Computed properties of Zn2CdHgSe4 (P-42m)

This crystal was modelled from CdSe (F-43m) by replacing 75% of the Cd by Zn in an ordered pattern, then replacing 33.3% of the Zn by Hg in an ordered pattern.

Structure relaxed by PBE in the program VASP. Also run on that structure: the hybrid HSE06 (VASP) and r2SCAN (VASP). Relaxed separately: the machine-learned potential PET-OMAD-S+D3(BJ).

Computing times, on virtual CPUs of a shared server
Method | k-points | One run
PBE (VASP) | 4×4×4 | 1.9 min on 1 CPU
r2SCAN (VASP) | 4×4×4 | 6.1 min on 2 CPUs
HSE06 (VASP) | 3×3×3 | 6.1 min on 4 CPUs
PET-OMAD-S+D3(BJ) | n/a | under 1 s on 1 CPU
One run is the wall time to compute the 8-atom cell from scratch, at fixed geometry with those k-points, plus any analysis of its bands, orbitals and charges, which differs between methods.

Spin-orbit coupling is left out of the properties listed below, though the crystal holds Hg.

The crystal is tetragonal (P-42m). Its primitive cell in POSCAR format:
Zn2CdHgSe4
1.0
5.9502 0 0
0 5.9502 0
0 0 6.0475
Se Hg Zn Cd
4 1 2 1
Direct
0.2518 0.2518 0.2752
0.7482 0.2518 0.7248
0.7482 0.7482 0.2752
0.2518 0.7482 0.7248
0 0 0
0.5 0 0.5
0 0.5 0.5
0.5 0.5 0

Zn has 4 Se at 2.50 Å; Cd has 4 Se at 2.67 Å; Hg has 4 Se at 2.69 Å.

Property | Method and value
Band gap (eV) | PBE gives 0.26, HSE06 gives 1.21, r2SCAN gives 0.69
Volume per atom (Å³) | PBE gives 26.76, PET-OMAD-S+D3(BJ) gives 24.44
Bulk modulus (GPa) | PBE gives 50, PET-OMAD-S+D3(BJ) gives 62
Harmonic-mean electron mass (m_e) | r2SCAN gives 0.069
Harmonic-mean hole mass (m_e) | r2SCAN gives 0.17
Shear modulus (GPa) | PBE gives 20, PET-OMAD-S+D3(BJ) gives 20
Debye temperature from elasticity (K) | PBE gives 204, PET-OMAD-S+D3(BJ) gives 203

The PBE gap is so narrow that the bands may be crossed or inverted.

At 0 K, PBE finds no imaginary vibration at the zone centre. Its PBE energy of mixing from Zn3CdSe4 and CdHg3Se4 in the P-43m structure is +7 meV/atom.